Relaxed structures: Kr

In pure Kr, every Kr atom was replaced by He, Ne, Ar or Xe. Each began in the structure of Kr, and the atoms and the lattice relaxed within its symmetry.

Kr (Im-3m), relaxed in HSE06+D3 (VASP):
{"group": "Im-3m", "cell": {"a": 4.864}, "sites": [["Kr", "2a", 0, 0, 0]]}

He (Im-3m), relaxed in HSE06+D3 (VASP) (doubtful: two programs disagree under rVV10):
{"group": "Im-3m", "cell": {"a": 2.954}, "sites": [["He", "2a", 0, 0, 0]]}

He (Im-3m), relaxed in rVV10 (Quantum ESPRESSO) (doubtful: two programs disagree under rVV10):
{"group": "Im-3m", "cell": {"a": 3.111}, "sites": [["He", "2a", 0, 0, 0]]}

He (Im-3m), relaxed in r2SCAN+D3(BJ) (our DFT code) (doubtful: two programs disagree under rVV10):
{"group": "Im-3m", "cell": {"a": 4.398}, "sites": [["He", "2a", 0, 0, 0]]}

He (Im-3m), relaxed in LDA (ABINIT):
{"group": "Im-3m", "cell": {"a": 2.748}, "sites": [["He", "2a", 0, 0, 0]]}

Ne (Im-3m), unstable to distortion according to a learned potential, relaxed in HSE06+D3 (VASP) (doubtful: two programs disagree under rVV10):
{"group": "Im-3m", "cell": {"a": 3.355}, "sites": [["Ne", "2a", 0, 0, 0]]}

Ne (Im-3m), unstable to distortion according to a learned potential, relaxed in LDA (ABINIT):
{"group": "Im-3m", "cell": {"a": 3.078}, "sites": [["Ne", "2a", 0, 0, 0]]}

Ar (Im-3m), unstable to distortion according to a learned potential, relaxed in HSE06+D3 (VASP):
{"group": "Im-3m", "cell": {"a": 4.469}, "sites": [["Ar", "2a", 0, 0, 0]]}

Ar (Im-3m), unstable to distortion according to a learned potential, relaxed in LDA (ABINIT):
{"group": "Im-3m", "cell": {"a": 3.944}, "sites": [["Ar", "2a", 0, 0, 0]]}
